Relaxed structures: AuBr

Biaxial strain was applied to AuBr in the (001) plane. Positive strain is tensile. The atoms and the rest of the lattice relaxed, so that the only stress is the imposed one.

AuBr (P42/ncm), relaxed in rev-vdW-DF2 (CP2K):
{"group": "P4_2/ncm", "origin": 2, "cell": {"a": 4.139, "c": 12.953}, "sites": [["Au", "4c", 0, 0, 0.5], ["Br", "4e", 0.25, 0.25, 0.3409]]}

AuBr (P42/ncm), -1.6% biaxial strain in the (001) plane, relaxed in PBE+D3(BJ) (VASP):
{"group": "P4_2/ncm", "origin": 2, "cell": {"a": 4.138, "c": 12.596}, "sites": [["Au", "4c", 0, 0, 0.5], ["Br", "4e", 0.25, 0.25, 0.3396]]}

AuBr (P42/ncm), -1.6% biaxial strain in the (001) plane, relaxed in rev-vdW-DF2 (CP2K):
{"group": "P4_2/ncm", "origin": 2, "cell": {"a": 4.073, "c": 13.19}, "sites": [["Au", "4c", 0, 0, 0.5], ["Br", "4e", 0.25, 0.25, 0.3416]]}

AuBr (P42/ncm), -0.8% biaxial strain in the (001) plane, relaxed in PBE+D3(BJ) (VASP):
{"group": "P4_2/ncm", "origin": 2, "cell": {"a": 4.172, "c": 12.474}, "sites": [["Au", "4c", 0, 0, 0.5], ["Br", "4e", 0.25, 0.25, 0.3392]]}

AuBr (P42/ncm), -0.8% biaxial strain in the (001) plane, relaxed in rev-vdW-DF2 (CP2K):
{"group": "P4_2/ncm", "origin": 2, "cell": {"a": 4.106, "c": 13.075}, "sites": [["Au", "4c", 0, 0, 0.5], ["Br", "4e", 0.25, 0.25, 0.3413]]}

AuBr (P42/ncm), +0.8% biaxial strain in the (001) plane, relaxed in PBE+D3(BJ) (VASP):
{"group": "P4_2/ncm", "origin": 2, "cell": {"a": 4.239, "c": 12.216}, "sites": [["Au", "4c", 0, 0, 0.5], ["Br", "4e", 0.25, 0.25, 0.3382]]}

AuBr (P42/ncm), +0.8% biaxial strain in the (001) plane, relaxed in rev-vdW-DF2 (CP2K):
{"group": "P4_2/ncm", "origin": 2, "cell": {"a": 4.173, "c": 12.831}, "sites": [["Au", "4c", 0, 0, 0.5], ["Br", "4e", 0.25, 0.25, 0.3405]]}

AuBr (P42/ncm), +1.6% biaxial strain in the (001) plane, relaxed in PBE+D3(BJ) (VASP):
{"group": "P4_2/ncm", "origin": 2, "cell": {"a": 4.272, "c": 12.086}, "sites": [["Au", "4c", 0, 0, 0.5], ["Br", "4e", 0.25, 0.25, 0.3377]]}

AuBr (P42/ncm), +1.6% biaxial strain in the (001) plane, relaxed in rev-vdW-DF2 (CP2K):
{"group": "P4_2/ncm", "origin": 2, "cell": {"a": 4.206, "c": 12.707}, "sites": [["Au", "4c", 0, 0, 0.5], ["Br", "4e", 0.25, 0.25, 0.34]]}

AuBr (P42/ncm), +1.6% biaxial strain in the (001) plane, other dimensions held, relaxed in PBE+D3(BJ) (VASP):
{"group": "P4_2/ncm", "origin": 2, "cell": {"a": 4.272, "c": 12.351}, "sites": [["Au", "4c", 0, 0, 0.5], ["Br", "4e", 0.25, 0.25, 0.3408]]}

AuBr (P42/ncm), +1.6% biaxial strain in the (001) plane, other dimensions held, relaxed in rev-vdW-DF2 (CP2K):
{"group": "P4_2/ncm", "origin": 2, "cell": {"a": 4.206, "c": 12.954}, "sites": [["Au", "4c", 0, 0, 0.5], ["Br", "4e", 0.25, 0.25, 0.3428]]}
